Computed properties of InGa5N3Sb3 (Cm)

InGa5N3Sb3 was built from InGa5As3Sb3 (Cm; itself made from GaAs by substitution) by replacing As by N.

PBEsol: plane-wave DFT (VASP), gave the structure
PET-OMat-S: machine-learned potential, relaxed for itself

Computing times, on virtual CPUs of a shared server
Method | k-points | One run
PBEsol (VASP) | 8×8×4 | 3.7 min on 4 CPUs
rSCAN (VASP) | 8×8×4 | 3 min on 8 CPUs
PET-OMat-S | n/a | under 1 s on 1 CPU
One run is the wall time to compute the 12-atom cell from scratch, at fixed geometry with those k-points, plus any analysis of its bands, orbitals and charges, which differs between methods.

An atom moved by 1.7 Å as the cell relaxed, so its bonds may not be those that it was built with. The cell's proportions changed by 61% as it relaxed. The density of states is a broadened average over interpolated bands, and can be 20% or more from the value at the Fermi level itself.

data_InGa5N3Sb3
_symmetry_space_group_name_H-M 'Cm'
_symmetry_Int_Tables_number 8
_cell_length_a 18.966
_cell_length_b 3.233
_cell_length_c 7.776
_cell_angle_alpha 90
_cell_angle_beta 100.1
_cell_angle_gamma 90
loop_
_atom_site_label
_atom_site_fract_x
_atom_site_fract_y
_atom_site_fract_z
Ga1 0.7947 0 0.7123
Ga2 0.6225 0 0.7318
Ga3 0.1936 0 0.4441
Ga4 0.0165 0 0.3259
Ga5 0.6023 0 0.1165
N1 0.6723 0 0.9661
N2 0.6923 0 0.5837
N3 0.113 0 0.261
In1 0.2512 0 0.0235
Sb1 0.0021 0 0.6603
Sb2 0.3312 0 0.3816
Sb3 0.4563 0 0.0454

Property | PBEsol | PET-OMat-S
Formation energy (eV/atom) | −0.062 | −0.023
Volume per atom (Å³) | 19.56 | 21.21
Density of states within 0.4 eV of E_F (states/eV per atom) | 0.21 | n/a

It has no band gap in PBEsol.

At 0 K, PET-OMat-S finds almost no stiffness against one strain.